Sr4NiPtCu2P4 (Imm2)

This crystal was built from Sr2NiCuP2 (P-6m2) by replacing 50% of the Ni by Pt in an ordered pattern.

How was it computed?
r2SCAN: meta-GGA DFT (our DFT code), gave the structure
HSE06: hybrid DFT (our DFT code), relaxed for itself
PBEsol: plane-wave DFT (our DFT code), relaxed for itself

Computing times, on virtual CPUs of a shared AMD EPYC server
Method | k-points | One run
r2SCAN (our DFT code) | 7×7×7 | 3 min on 1 CPU
PBEsol (our DFT code) | 7×7×7 | 2 min on 1 CPU
SCAN (VASP) | 7×7×7 | not given
HSE06 (our DFT code) | 7×7×7 | 86 s on 16 CPUs
PBEsol+DMFT (w2dynamics) | 8×8×8 | not given
One run is the wall time to compute the 12-atom cell from scratch, at fixed geometry with those k-points, plus any analysis of its bands, orbitals and charges, which differs between methods. DMFT's k-points and times are for primitive cells, which can have fewer atoms, and one run covers its bands and all the iterations of its loop.

The properties listed below are for a state with no moment on Ni. The formation energy's elemental references include orthorhombic P. HSE06 tends to make a metal's bands too wide and its moments too large, so a GGA is often nearer to measurement. The density of states is a broadened average over interpolated bands, and can be 20% or more from the value at the Fermi level itself.

Where are the atoms?
The crystal is orthorhombic (Imm2). Its primitive cell in POSCAR format:
Sr4NiPtCu2P4
1.0
-4.0344 0 0
0 6.9901 0
-2.0172 -3.4951 -8.842
P Pt Ni Cu Sr
4 1 1 2 4
Direct
0.2496 0.0843 0.5007
0.7504 0.5836 0.4993
0.5 0.1475 0
0 0.6833 0
0 0.3341 0
0.5 0.8309 0
0.75 0.917 0.5001
0.25 0.4169 0.4999
0.1257 0.8735 0.7486
0.6239 0.378 0.7521
0.3761 0.6259 0.2479
0.8743 0.1249 0.2514

What is known of its stability?
At 0 K, r2SCAN finds no imaginary vibration at the zone centre. Its r2SCAN energy of mixing from Sr2NiCuP2 and Sr2PtCuP2 in the P-6m2 structure is −6 meV/atom.

What does the calculation predict?
Property | r2SCAN | HSE06 | PBEsol
Formation energy (eV/atom) | −1.038 | −0.993 | −0.940
Volume per atom (Å³) | 20.78 | 20.84 | 20.21
Bulk modulus (GPa) | n/a | n/a | 83
Density of states within 0.4 eV of E_F (states/eV per atom) | 0.30 | 0.19 | 0.33

It has no band gap in r2SCAN. It has none in HSE06 either. With 10×10×10 k-points in place of 7×7×7, r2SCAN gives a density of states within 0.4 eV of E_F of 0.33 states/eV per atom. GAM in the program VASP disagrees on the formation energy, giving −0.527 eV/atom. Dynamical mean-field theory (PBEsol+DMFT in w2dynamics; U = 8.5 eV and J = 0.93 eV on Ni d; a static U of 2 eV on P p) describes the paramagnet at 600 K. Such results depend on U and J, and some true Mott insulators stay metals. The paramagnet is a Fermi liquid. It has a mass enhancement of 1.1 and no large unscreened d moment.